Relaxed structures: TaSi3C4

One point defect at a time was put into TaSi3C4: Ta-on-Si antisite (site 1 of 3); Si vacancy (site 2 of 3). The perfect cell has 32 atoms. Its lattice was held, and the atoms relaxed.

A neutral Ta-on-Si antisite (site 1 of 3) in TaSi3C4 (P3m1), 32-atom cell, relaxed in PBE (VASP):
{"group": "P3m1", "cell": {"a": 6.302, "c": 10.658}, "sites": [["C", "1a", 0, 0, 0.7511], ["C", "1b", "1/3", "2/3", 0.5068], ["C", "1b", "1/3", "2/3", 0.977], ["C", "1c", "2/3", "1/3", 0.2664], ["C", "3d", 0.167, 0.3339, 0.2705], ["C", "3d", 0.3327, 0.1663, 0.9783], ["C", "3d", 0.355, 0.1775, 0.5021], ["C", "3d", 0.5, 0.0001, 0.7433], ["Si", "1b", "1/3", "2/3", 0.3248], ["Si", "1b", "1/3", "2/3", 0.801], ["Si", "3d", 0.0005, 0.5002, 0.5647], ["Si", "3d", 0.3342, 0.1671, 0.32], ["Si", "3d", 0.3371, 0.1686, 0.8029], ["Ta", "1a", 0, 0, 0.5586], ["Ta", "1c", "2/3", "1/3", 0.0653], ["Ta", "3d", 0.1669, 0.3339, 0.0652]]}

A neutral Si vacancy (site 2 of 3) in TaSi3C4 (P3m1), 32-atom cell, relaxed in PBE (VASP):
{"group": "P3m1", "cell": {"a": 6.302, "c": 10.658}, "sites": [["C", "1a", 0, 0, 0.5196], ["C", "1a", 0, 0, 0.9773], ["C", "1b", "1/3", "2/3", 0.2681], ["C", "1c", "2/3", "1/3", 0.7437], ["C", "3d", 0.0003, 0.5001, 0.5059], ["C", "3d", 0.0017, 0.5009, 0.9785], ["C", "3d", 0.1679, 0.3358, 0.7441], ["C", "3d", 0.3685, 0.1842, 0.2594], ["Si", "1a", 0, 0, 0.7965], ["Si", "1c", "2/3", "1/3", 0.562], ["Si", "3d", 0.0016, 0.5008, 0.7988], ["Si", "3d", 0.0025, 0.5013, 0.3271], ["Si", "3d", 0.1641, 0.3283, 0.561], ["Ta", "1b", "1/3", "2/3", 0.0651], ["Ta", "3d", 0.3329, 0.1664, 0.0702]]}
